Relaxed structures: WAs

Films of WAs with (110) faces were cut to different thicknesses. Each has the bulk's composition, and bare surfaces. The in-plane lattice was held at the bulk's, and all atoms relaxed.

The (110) surface of WAs (I41md), 3.5 Å film, relaxed in r2SCAN (VASP):
6
Lattice="6.2398 0.0091 0 -1.8118 4.3873 0 0 0 15.366" pbc="T T F"
As 0.027 2.777 6.109
W -0.036 0.145 7.009
As 2.962 2.507 7.683
W 1.158 4.33 7.683
W -0.829 2.066 8.357
As 1.072 0.245 9.257

The (110) surface of WAs (I41md), 3.5 Å film, relaxed in PBEsol (VASP):
6
Lattice="6.1983 -0.0001 0 -1.8063 4.3738 0 0 0 15.366" pbc="T T F"
As 0.062 2.736 6.146
W 6.132 0.13 7.013
As 2.911 2.482 7.683
W 1.187 4.33 7.683
W 5.34 2.048 8.353
As 1.071 0.292 9.22

The (110) surface of WAs (I41md), 4.7 Å film, relaxed in r2SCAN (VASP):
8
Lattice="6.2398 0.0091 0 -1.8118 4.3873 0 0 0 16.5491" pbc="T T F"
As 0.049 2.751 6.287
As 3.021 2.408 6.812
W -1.722 4.312 7.301
W 3.031 0.04 7.943
W 5.245 2.238 8.606
W 2.304 2.123 9.248
As 0.807 0.21 9.737
As 4.075 0.562 10.262

The (110) surface of WAs (I41md), 4.7 Å film, relaxed in PBEsol (VASP):
8
Lattice="6.1983 -0.0001 0 -1.8063 4.3738 0 0 0 16.5491" pbc="T T F"
As -0.054 2.738 6.3
As 3.088 2.35 6.917
W -0.017 0.115 7.279
W 1.318 4.267 7.866
W 5.32 2.08 8.683
W 2.179 2.302 9.27
As 0.892 0.163 9.632
As 3.949 0.551 10.249

The (110) surface of WAs (I41md), 5.9 Å film, relaxed in r2SCAN (VASP):
10
Lattice="6.2398 0.0091 0 -1.8118 4.3873 0 0 0 17.7321" pbc="T T F"
As -0.13 2.859 6.416
W 5.861 0.201 6.866
As 3.096 2.326 7.268
W 1.647 4.317 7.85
As 1.004 0.415 8.866
W 5.329 2.201 8.866
W 2.401 2.49 9.882
As 3.835 0.536 10.464
W 4.295 3.993 10.866
As 0.113 2.27 11.316

The (110) surface of WAs (I41md), 5.9 Å film, relaxed in PBEsol (VASP):
10
Lattice="6.1983 -0.0001 0 -1.8063 4.3738 0 0 0 17.7321" pbc="T T F"
As -0.131 2.838 6.432
W 5.841 0.185 6.878
As 3.075 2.302 7.225
W 1.613 4.295 7.904
As 1.018 0.42 8.866
W 5.279 2.18 8.866
W 2.367 2.469 9.828
As 3.803 0.539 10.507
W 4.269 3.991 10.854
As 0.103 2.271 11.3

The (110) surface of WAs (I41md), 7.1 Å film, relaxed in r2SCAN (VASP):
12
Lattice="6.2398 0.0091 0 -1.8118 4.3873 0 0 0 18.9151" pbc="T T F"
As -0.146 2.788 6.352
W 5.884 0.175 6.925
As 3.066 2.321 7.337
W 1.557 4.27 7.724
W -0.837 2.19 8.815
As 1.071 0.333 8.883
As 4.191 0.337 10.032
W 2.282 2.195 10.1
W -1.563 4.266 11.191
As -0.054 2.317 11.578
W 2.764 0.171 11.99
As 2.974 2.793 12.563

The (110) surface of WAs (I41md), 7.1 Å film, relaxed in PBEsol (VASP):
12
Lattice="6.1983 -0.0001 0 -1.8063 4.3738 0 0 0 18.9151" pbc="T T F"
As -0.153 2.759 6.37
W 5.859 0.163 6.926
As 3.04 2.306 7.339
W 1.521 4.249 7.733
W -0.826 2.197 8.833
As 1.065 0.343 8.887
As 4.164 0.343 10.028
W 2.273 2.197 10.082
W -1.578 4.249 11.182
As -0.059 2.307 11.576
W 2.76 0.163 11.989
As 2.946 2.759 12.545
